Relaxed structures: Ti3Sn

In Ti3Sn, one Sn atom in 8 was replaced by In or Bi. All runs used one cell of 32 atoms, in which the atoms and the lattice relaxed.

In substituting for Sn in Ti3Sn (Pm-3m), 1 in 8, relaxed in r2SCAN (our DFT code):
{"group": "Pm-3m", "cell": {"a": 8.309}, "sites": [["In", "1a", 0, 0, 0], ["Sn", "1b", 0.5, 0.5, 0.5], ["Sn", "3c", 0, 0.5, 0.5], ["Sn", "3d", 0, 0, 0.5], ["Ti", "12i", 0, 0.2504, 0.2504], ["Ti", "12j", 0.2501, 0.2501, 0.5]]}

In substituting for Sn in Ti3Sn (Pm-3m), 1 in 8, relaxed in PBEsol (our DFT code):
{"group": "Pm-3m", "cell": {"a": 8.225}, "sites": [["In", "1a", 0, 0, 0], ["Sn", "1b", 0.5, 0.5, 0.5], ["Sn", "3c", 0, 0.5, 0.5], ["Sn", "3d", 0, 0, 0.5], ["Ti", "12i", 0, 0.2503, 0.2503], ["Ti", "12j", 0.2504, 0.2504, 0.5]]}

In substituting for Sn in Ti3Sn (Pm-3m), 1 in 8, relaxed in vdW-DF2 (VASP):
{"group": "Pm-3m", "cell": {"a": 8.465}, "sites": [["In", "1a", 0, 0, 0], ["Sn", "1b", 0.5, 0.5, 0.5], ["Sn", "3c", 0, 0.5, 0.5], ["Sn", "3d", 0, 0, 0.5], ["Ti", "12i", 0, 0.2504, 0.2504], ["Ti", "12j", 0.2501, 0.2501, 0.5]]}

In substituting for Sn in Ti3Sn (Pm-3m), 1 in 8, relaxed in HSE06 (our DFT code):
{"group": "Pm-3m", "cell": {"a": 8.293}, "sites": [["In", "1a", 0, 0, 0], ["Sn", "1b", 0.5, 0.5, 0.5], ["Sn", "3c", 0, 0.5, 0.5], ["Sn", "3d", 0, 0, 0.5], ["Ti", "12i", 0, 0.2505, 0.2505], ["Ti", "12j", 0.25, 0.25, 0.5]]}

Bi substituting for Sn in Ti3Sn (Pm-3m), 1 in 8, relaxed in r2SCAN (our DFT code):
{"group": "Pm-3m", "cell": {"a": 8.324}, "sites": [["Bi", "1a", 0, 0, 0], ["Sn", "1b", 0.5, 0.5, 0.5], ["Sn", "3c", 0, 0.5, 0.5], ["Sn", "3d", 0, 0, 0.5], ["Ti", "12i", 0, 0.2533, 0.2533], ["Ti", "12j", 0.2505, 0.2505, 0.5]]}

Bi substituting for Sn in Ti3Sn (Pm-3m), 1 in 8, relaxed in PBEsol (our DFT code):
{"group": "Pm-3m", "cell": {"a": 8.246}, "sites": [["Bi", "1a", 0, 0, 0], ["Sn", "1b", 0.5, 0.5, 0.5], ["Sn", "3c", 0, 0.5, 0.5], ["Sn", "3d", 0, 0, 0.5], ["Ti", "12i", 0, 0.2538, 0.2538], ["Ti", "12j", 0.2512, 0.2512, 0.5]]}

Bi substituting for Sn in Ti3Sn (Pm-3m), 1 in 8, relaxed in vdW-DF2 (VASP):
{"group": "Pm-3m", "cell": {"a": 8.489}, "sites": [["Bi", "1a", 0, 0, 0], ["Sn", "1b", 0.5, 0.5, 0.5], ["Sn", "3c", 0, 0.5, 0.5], ["Sn", "3d", 0, 0, 0.5], ["Ti", "12i", 0, 0.2547, 0.2547], ["Ti", "12j", 0.2507, 0.2507, 0.5]]}

Bi substituting for Sn in Ti3Sn (Pm-3m), 1 in 8, relaxed in HSE06 (our DFT code):
{"group": "Pm-3m", "cell": {"a": 8.306}, "sites": [["Bi", "1a", 0, 0, 0], ["Sn", "1b", 0.5, 0.5, 0.5], ["Sn", "3c", 0, 0.5, 0.5], ["Sn", "3d", 0, 0, 0.5], ["Ti", "12i", 0, 0.2525, 0.2525], ["Ti", "12j", 0.2501, 0.2501, 0.5]]}
